Relaxed structures: In3PAs2

In In3PAs2, one P atom in 4 (site 1 of 2) was replaced by S, Ge or Te. All runs used one cell of 24 atoms, in which the atoms and the lattice relaxed.

In3PAs2 (Pm), relaxed in r2SCAN:
{"group": "Pm", "cell": {"a": 7.401, "b": 4.271, "c": 10.455, "beta": 90.01}, "sites": [["As", "1a", 0.3339, 0, 0.6667], ["As", "1a", 0.9969, 0, 0.9966], ["As", "1b", 0.1647, 0.5, 0.3329], ["As", "1b", 0.5031, 0.5, 0.0026], ["In", "1a", 0.3392, 0, 0.4145], ["In", "1a", 0.6677, 0, 0.0917], ["In", "1a", 0.993, 0, 0.744], ["In", "1b", 0.1659, 0.5, 0.0808], ["In", "1b", 0.5069, 0.5, 0.75], ["In", "1b", 0.8276, 0.5, 0.4187], ["P", "1a", 0.6686, 0, 0.3371], ["P", "1b", 0.8324, 0.5, 0.6643]]}

In3PAs2 (Pm), relaxed in PBEsol:
{"group": "Pm", "cell": {"a": 7.378, "b": 4.253, "c": 10.419, "beta": 90.0}, "sites": [["As", "1a", 0.1645, 0, 0.6671], ["As", "1a", 0.5032, 0, 0.9974], ["As", "1b", 0.3337, 0.5, 0.3333], ["As", "1b", 0.9966, 0.5, 0.0037], ["In", "1a", 0.1661, 0, 0.9192], ["In", "1a", 0.5074, 0, 0.2501], ["In", "1a", 0.8274, 0, 0.5812], ["In", "1b", 0.3397, 0.5, 0.5855], ["In", "1b", 0.6679, 0.5, 0.9077], ["In", "1b", 0.9926, 0.5, 0.2563], ["P", "1a", 0.8323, 0, 0.3359], ["P", "1b", 0.6687, 0.5, 0.6627]]}

In3PAs2 (Pm), relaxed in r2SCAN+rVV10:
{"group": "Pm", "cell": {"a": 7.371, "b": 4.254, "c": 10.412, "beta": 90.01}, "sites": [["As", "1a", 0.3339, 0, 0.6668], ["As", "1a", 0.9968, 0, 0.9965], ["As", "1b", 0.1647, 0.5, 0.3329], ["As", "1b", 0.5032, 0.5, 0.0027], ["In", "1a", 0.3392, 0, 0.4145], ["In", "1a", 0.6678, 0, 0.0918], ["In", "1a", 0.993, 0, 0.7439], ["In", "1b", 0.1659, 0.5, 0.0808], ["In", "1b", 0.5069, 0.5, 0.7501], ["In", "1b", 0.8276, 0.5, 0.4187], ["P", "1a", 0.6686, 0, 0.3371], ["P", "1b", 0.8324, 0.5, 0.6643]]}

S substituting for P (site 1 of 2) in In3PAs2 (Pm), 1 in 4, relaxed in r2SCAN:
24
Lattice="-7.4466 4.299 -0.0106 7.4466 4.299 0.0106 -0.015 -4.299 -10.4761" pbc="T T T"
As -3.76 2.15 -10.438
As 3.681 2.15 -10.423
In -1.247 -2.15 -9.631
In -1.25 2.15 -9.633
In -4.984 0.004 -9.512
In 2.462 -0.004 -9.501
As -1.232 2.15 -6.99
As 6.197 2.15 -6.969
P 2.461 0.003 -6.924
P 2.461 4.296 -6.924
In -2.534 0.009 -6.158
In -6.182 2.15 -6.183
In -2.534 4.29 -6.158
In 1.27 2.15 -6.107
S -6.194 2.15 -3.534
P 1.264 2.15 -3.529
As -2.505 4.31 -3.51
As 4.942 4.288 -3.5
In 0.012 0.062 -2.667
In 0.012 4.237 -2.667
In -3.714 2.15 -2.592
In 3.668 2.15 -2.59
As -7.415 4.296 -0.041
As 0.032 4.303 -0.031

S substituting for P (site 1 of 2) in In3PAs2 (Pm), 1 in 4, relaxed in PBEsol:
24
Lattice="-7.4151 4.28 -0.0118 7.4151 4.28 0.0118 -0.0168 -4.28 -10.4306" pbc="T T T"
As -3.748 2.14 -10.391
As 3.661 2.14 -10.373
In -1.243 -2.14 -9.597
In -1.247 2.14 -9.595
In -4.966 0.005 -9.464
In 2.449 -0.005 -9.452
As -1.245 -2.14 -6.955
As -1.227 2.14 -6.962
P 2.448 0.002 -6.889
P 2.448 4.278 -6.889
In -6.158 2.14 -6.15
In -2.525 0.009 -6.136
In 1.265 2.14 -6.08
In -2.525 4.271 -6.136
S -6.168 2.14 -3.517
P 1.26 2.14 -3.515
As -2.494 4.292 -3.498
As 4.921 4.268 -3.486
In 0.014 0.061 -2.658
In 0.014 4.219 -2.658
In -3.702 2.14 -2.58
In 3.65 2.14 -2.577
As -7.38 4.276 -0.044
As 0.035 4.284 -0.032

S substituting for P (site 1 of 2) in In3PAs2 (Pm), 1 in 4, relaxed in r2SCAN+rVV10:
24
Lattice="-7.4149 4.2807 -0.0119 7.4149 4.2807 0.0119 -0.0168 -4.2807 -10.4296" pbc="T T T"
As -3.746 2.14 -10.39
As 3.663 2.14 -10.374
In -1.243 -2.14 -9.591
In -1.246 2.14 -9.593
In -4.966 0.004 -9.468
In 2.449 -0.004 -9.457
As -1.227 2.14 -6.96
P 2.449 0.002 -6.89
As 6.169 2.14 -6.937
P 2.449 4.278 -6.89
In -6.159 2.14 -6.153
In -2.524 0.009 -6.132
In 1.264 2.14 -6.081
In -2.524 4.271 -6.132
S -6.168 2.14 -3.518
P 1.259 2.14 -3.513
As -2.494 4.292 -3.495
As 4.921 4.269 -3.483
In 0.012 0.06 -2.658
In 0.012 4.22 -2.658
In -3.701 2.14 -2.58
In 3.652 2.14 -2.576
As -7.382 4.277 -0.045
As 0.033 4.284 -0.033

Ge substituting for P (site 1 of 2) in In3PAs2 (Pm), 1 in 4, relaxed in r2SCAN:
24
Lattice="-7.3765 4.2916 -0.0032 7.3765 4.2916 0.0032 -0.0044 -4.2916 -10.5442" pbc="T T T"
As 3.656 -2.146 -10.532
As 3.675 2.146 -10.521
In -1.226 2.146 -9.686
In -1.23 -2.146 -9.633
In -4.926 -0.007 -9.593
In 2.451 0.007 -9.589
P 2.443 0.011 -7.029
As -1.225 2.146 -7.037
As 6.149 2.146 -7.015
P 2.443 4.281 -7.029
In -2.51 0.002 -6.17
In -6.082 2.146 -6.16
In -2.51 4.289 -6.17
In 1.274 2.146 -6.132
Ge -6.163 2.146 -3.572
As -2.465 0.006 -3.519
P 1.227 2.146 -3.546
As -2.465 4.286 -3.519
In 0.065 0.022 -2.669
In 0.065 4.27 -2.669
In -3.722 2.146 -2.605
In 3.636 2.146 -2.641
As 0.003 0.018 -0.022
As 0.003 4.273 -0.022

Ge substituting for P (site 1 of 2) in In3PAs2 (Pm), 1 in 4, relaxed in PBEsol:
24
Lattice="-7.3395 4.2784 -0.0041 7.3395 4.2784 0.0041 -0.0057 -4.2784 -10.5138" pbc="T T T"
As 3.633 -2.139 -10.502
As 3.653 2.139 -10.491
In -1.222 2.139 -9.659
In -1.224 -2.139 -9.6
In -4.902 -0.007 -9.561
In 2.437 0.007 -9.557
P 2.428 0.012 -7.007
As -1.22 2.139 -7.02
As 6.118 2.139 -6.99
P 2.428 4.267 -7.007
In -2.5 0.004 -6.152
In -2.5 4.275 -6.152
In -6.047 2.139 -6.149
In 1.269 2.139 -6.113
Ge -6.136 2.139 -3.567
As -2.452 0.006 -3.511
P 1.22 2.139 -3.539
As -2.452 4.273 -3.511
In 0.068 0.027 -2.66
In 0.068 4.251 -2.66
In -3.701 2.139 -2.595
In 3.617 2.139 -2.632
As 0.002 0.02 -0.024
As 0.002 4.259 -0.024

Ge substituting for P (site 1 of 2) in In3PAs2 (Pm), 1 in 4, relaxed in r2SCAN+rVV10:
24
Lattice="-7.3421 4.2736 -0.0028 7.3421 4.2736 0.0028 -0.0038 -4.2736 -10.503" pbc="T T T"
As 3.638 -2.137 -10.492
As 3.658 2.137 -10.481
In -1.224 -2.137 -9.592
In -4.903 -0.007 -9.555
In 2.439 0.007 -9.552
In -1.22 2.137 -9.649
P 2.432 0.012 -7.002
As -1.219 2.137 -7.011
As 6.122 2.137 -6.986
P 2.432 4.262 -7.002
In -2.497 0.003 -6.144
In -6.051 2.137 -6.137
In 1.268 2.137 -6.107
In -2.497 4.271 -6.144
Ge -6.136 2.137 -3.559
As -2.453 0.006 -3.505
P 1.221 2.137 -3.533
As -2.453 4.267 -3.505
In 0.065 0.021 -2.658
In 0.065 4.252 -2.658
In -3.706 2.137 -2.594
In 3.62 2.137 -2.631
As 0.002 0.019 -0.023
As 0.002 4.255 -0.023

Te substituting for P (site 1 of 2) in In3PAs2 (Pm), 1 in 4, relaxed in r2SCAN:
24
Lattice="-7.5169 4.3337 -0.0085 7.5169 4.3337 0.0085 -0.0121 -4.3337 -10.5808" pbc="T T T"
As -7.512 0.013 -10.563
As 0.005 -0.013 -10.554
As -3.788 2.167 -10.538
As 3.742 2.167 -10.517
In -1.271 -2.167 -9.666
In -1.27 2.167 -9.732
In -5.016 0 -9.639
In 2.5 0 -9.63
As -1.237 2.167 -7.074
P 2.506 0.036 -7.045
As 6.223 2.167 -7.02
P 2.506 4.298 -7.045
In -6.221 2.167 -6.482
In -2.556 0.037 -6.222
In 1.271 2.167 -6.176
In -2.556 4.297 -6.222
Te -6.265 2.167 -3.576
P 1.287 2.167 -3.573
As -2.527 4.365 -3.553
As 4.99 4.302 -3.544
In -0.071 0.214 -2.601
In -3.579 2.167 -2.565
In 3.693 2.167 -2.592
In -0.071 4.12 -2.601

Te substituting for P (site 1 of 2) in In3PAs2 (Pm), 1 in 4, relaxed in PBEsol:
24
Lattice="-7.4834 4.3142 -0.0095 7.4834 4.3142 0.0095 -0.0134 -4.3142 -10.5315" pbc="T T T"
As -7.478 0.014 -10.515
As 0.006 -0.014 -10.505
As -3.776 2.157 -10.486
As 3.723 2.157 -10.464
In -1.265 2.157 -9.694
In -1.267 -2.157 -9.621
In -4.997 -0.001 -9.588
In 2.487 0.001 -9.579
P 2.493 0.037 -7.008
As -1.23 2.157 -7.046
As 6.193 2.157 -6.983
P 2.493 4.278 -7.008
In -6.194 2.157 -6.447
In -2.548 0.039 -6.196
In -2.548 4.275 -6.196
In 1.266 2.157 -6.147
Te -6.235 2.157 -3.561
P 1.284 2.157 -3.56
As -2.517 4.349 -3.539
As 4.967 4.279 -3.53
In -0.068 0.212 -2.593
In -3.564 2.157 -2.554
In 3.673 2.157 -2.577
In -0.068 4.103 -2.593

Te substituting for P (site 1 of 2) in In3PAs2 (Pm), 1 in 4, relaxed in r2SCAN+rVV10:
24
Lattice="-7.484 4.3144 -0.0088 7.484 4.3144 0.0088 -0.0125 -4.3144 -10.5338" pbc="T T T"
As -7.478 0.013 -10.516
As 0.006 -0.013 -10.507
As -3.773 2.157 -10.489
As 3.725 2.157 -10.47
In -1.264 2.157 -9.691
In -1.266 -2.157 -9.621
In -4.995 -0.001 -9.595
In 2.489 0.001 -9.586
P 2.495 0.037 -7.012
As -1.23 2.157 -7.044
As 6.194 2.157 -6.986
P 2.495 4.278 -7.012
In -6.196 2.157 -6.456
In -2.545 0.038 -6.194
In -2.545 4.277 -6.194
In 1.265 2.157 -6.148
Te -6.238 2.157 -3.562
P 1.284 2.157 -3.559
As -2.517 4.348 -3.538
As 4.967 4.281 -3.529
In -0.071 0.213 -2.591
In -3.563 2.157 -2.555
In 3.676 2.157 -2.579
In -0.071 4.101 -2.591
